Relaxed structures: MnO

In MnO, one O atom in 14 was replaced by F or Cl. All runs used one cell of 28 atoms, in which the atoms and the lattice relaxed.

F substituting for O in MnO (R-3m), 1 in 14, spin-polarized, relaxed in PBE:
{"group": "R-3", "cell": {"a": 8.443, "c": 14.943}, "sites": [["F", "3b", 0, 0, 0.5], ["Mn", "6c", 0, 0, 0.2485], ["Mn", "18f", 0.0413, 0.2346, 0.9157], ["Mn", "18f", 0.0505, 0.255, 0.4112], ["O", "3a", 0, 0, 0], ["O", "18f", 0.0508, 0.2344, 0.664], ["O", "18f", 0.051, 0.2437, 0.1676]]}

Cl substituting for O in MnO (R-3m), 1 in 14, spin-polarized, relaxed in PBE:
{"group": "R3", "cell": {"a": 8.521, "c": 15.086}, "sites": [["Cl", "3a", 0, 0, 0.4643], ["Mn", "3a", 0, 0, 0.2122], ["Mn", "3a", 0, 0, 0.7163], ["Mn", "9b", 0.0345, 0.2313, 0.8786], ["Mn", "9b", 0.0502, 0.2672, 0.3711], ["Mn", "9b", 0.1162, 0.7168, 0.2241], ["Mn", "9b", 0.1366, 0.7012, 0.7167], ["O", "3a", 0, 0, 0.9643], ["O", "9b", 0.0494, 0.2398, 0.1331], ["O", "9b", 0.0594, 0.2387, 0.6302], ["O", "9b", 0.143, 0.7161, 0.4621], ["O", "9b", 0.154, 0.726, 0.9651]]}
